Relaxed structures: ScGaCO

In ScGaCO, every Sc atom was replaced by Y, La or Lu. Each began in the structure of ScGaCO, and the atoms and the lattice relaxed within its symmetry.

ScGaCO (R-3m), relaxed in HSE06:
{"group": "R-3m", "cell": {"a": 3.286, "c": 30.586}, "sites": [["C", "6c", 0, 0, 0.12], ["Ga", "6c", 0, 0, 0.2371], ["O", "6c", 0, 0, 0.3009], ["Sc", "3a", 0, 0, 0], ["Sc", "3b", 0, 0, 0.5]]}

LaGaCO (R-3m), relaxed in PBEsol:
{"group": "R-3m", "cell": {"a": 3.663, "c": 31.656}, "sites": [["C", "6c", 0, 0, 0.1148], ["Ga", "6c", 0, 0, 0.2392], ["La", "3a", 0, 0, 0], ["La", "3b", 0, 0, 0.5], ["O", "6c", 0, 0, 0.2992]]}

LaGaCO (R-3m), relaxed in r2SCAN:
{"group": "R-3m", "cell": {"a": 3.686, "c": 31.958}, "sites": [["C", "6c", 0, 0, 0.1142], ["Ga", "6c", 0, 0, 0.2398], ["La", "3a", 0, 0, 0], ["La", "3b", 0, 0, 0.5], ["O", "6c", 0, 0, 0.2991]]}

LuGaCO (R-3m), relaxed in PBEsol:
{"group": "R-3m", "cell": {"a": 3.391, "c": 31.01}, "sites": [["C", "6c", 0, 0, 0.1186], ["Ga", "6c", 0, 0, 0.2372], ["Lu", "3a", 0, 0, 0], ["Lu", "3b", 0, 0, 0.5], ["O", "6c", 0, 0, 0.2997]]}

LuGaCO (R-3m), relaxed in r2SCAN:
{"group": "R-3m", "cell": {"a": 3.403, "c": 31.152}, "sites": [["C", "6c", 0, 0, 0.1181], ["Ga", "6c", 0, 0, 0.2376], ["Lu", "3a", 0, 0, 0], ["Lu", "3b", 0, 0, 0.5], ["O", "6c", 0, 0, 0.2997]]}

YGaCO (R-3m), held on the lattice of ScGaCO, relaxed in HSE06:
{"group": "R-3m", "cell": {"a": 3.286, "c": 30.587}, "sites": [["C", "6c", 0, 0, 0.117], ["Ga", "6c", 0, 0, 0.238], ["O", "6c", 0, 0, 0.2989], ["Y", "3a", 0, 0, 0], ["Y", "3b", 0, 0, 0.5]]}

YGaCO (R-3m), held on the lattice of ScGaCO, relaxed in PBEsol:
{"group": "R-3m", "cell": {"a": 3.278, "c": 30.422}, "sites": [["C", "6c", 0, 0, 0.1171], ["Ga", "6c", 0, 0, 0.2376], ["O", "6c", 0, 0, 0.2988], ["Y", "3a", 0, 0, 0], ["Y", "3b", 0, 0, 0.5]]}

YGaCO (R-3m), held on the lattice of ScGaCO, relaxed in r2SCAN:
{"group": "R-3m", "cell": {"a": 3.289, "c": 30.587}, "sites": [["C", "6c", 0, 0, 0.1167], ["Ga", "6c", 0, 0, 0.2379], ["O", "6c", 0, 0, 0.2987], ["Y", "3a", 0, 0, 0], ["Y", "3b", 0, 0, 0.5]]}
